Relaxed structures: TiSiO4

Biaxial strain was applied to TiSiO4 in the (001) plane. Positive strain is tensile. Indices refer to the conventional cell of the ordered crystal (C2). On the hexagonal axes of the simpler crystal in which O and Si aren't told apart, (001) is of the type {0001}. The atoms and the rest of the lattice relaxed, so that the only stress is the imposed one.

TiSiO4 (C2), relaxed in PBE (GPAW):
{"group": "C2", "cell": {"a": 5.644, "b": 9.775, "c": 9.165, "beta": 90.01}, "sites": [["O", "2a", 0, 0.3364, 0], ["O", "2b", 0, 0.6705, 0.5], ["O", "4c", 0.0088, 0.5074, 0.2661], ["O", "4c", 0.2314, 0.7436, 0.7416], ["O", "4c", 0.243, 0.7456, 0.2637], ["Si", "4c", 0.005, 0.6667, 0.3224], ["Ti", "4c", 0.0051, 0.3333, 0.1982]]}

TiSiO4 (C2), +0.5% biaxial strain in the (001) plane, relaxed in PBE (GPAW):
{"group": "C2", "cell": {"a": 5.672, "b": 9.824, "c": 9.116, "beta": 90.0}, "sites": [["O", "2a", 0, 0.6644, 0], ["O", "2b", 0, 0.3305, 0.5], ["O", "4c", 0.0068, 0.4921, 0.7354], ["O", "4c", 0.2313, 0.2556, 0.2585], ["O", "4c", 0.2425, 0.2548, 0.7368], ["Si", "4c", 0.0044, 0.3333, 0.6786], ["Ti", "4c", 0.0046, 0.6667, 0.8009]]}

TiSiO4 (C2), +1% biaxial strain in the (001) plane, relaxed in PBE (GPAW):
{"group": "C2", "cell": {"a": 5.7, "b": 9.873, "c": 9.068, "beta": 90.01}, "sites": [["O", "2a", 0, 0.6654, 0], ["O", "2b", 0, 0.3317, 0.5], ["O", "4c", 0.0046, 0.4915, 0.7371], ["O", "4c", 0.2321, 0.255, 0.2591], ["O", "4c", 0.2411, 0.2549, 0.7374], ["Si", "4c", 0.0034, 0.3333, 0.6796], ["Ti", "4c", 0.0035, 0.6667, 0.8]]}

TiSiO4 (C2), +1.5% biaxial strain in the (001) plane, relaxed in PBE (GPAW):
{"group": "C2", "cell": {"a": 5.728, "b": 9.922, "c": 9.02, "beta": 90.01}, "sites": [["O", "2a", 0, 0.6662, 0], ["O", "2b", 0, 0.3327, 0.5], ["O", "4c", 0.0037, 0.4911, 0.7385], ["O", "4c", 0.2327, 0.2547, 0.2593], ["O", "4c", 0.2399, 0.2547, 0.7379], ["Si", "4c", 0.0027, 0.3333, 0.6806], ["Ti", "4c", 0.0028, 0.6667, 0.7991]]}

TiSiO4 (C2), +1.5% biaxial strain in the (001) plane, other dimensions held, relaxed in PBE (GPAW):
{"group": "C2", "cell": {"a": 5.728, "b": 9.922, "c": 9.165, "beta": 90.0}, "sites": [["O", "2a", 0, 0.3334, 0], ["O", "2b", 0, 0.6667, 0.5], ["O", "4c", 0.0016, 0.5089, 0.2621], ["O", "4c", 0.2351, 0.7456, 0.7385], ["O", "4c", 0.2383, 0.7455, 0.2627], ["Si", "4c", 0.0012, 0.6667, 0.3211], ["Ti", "4c", 0.0012, 0.3333, 0.1996]]}
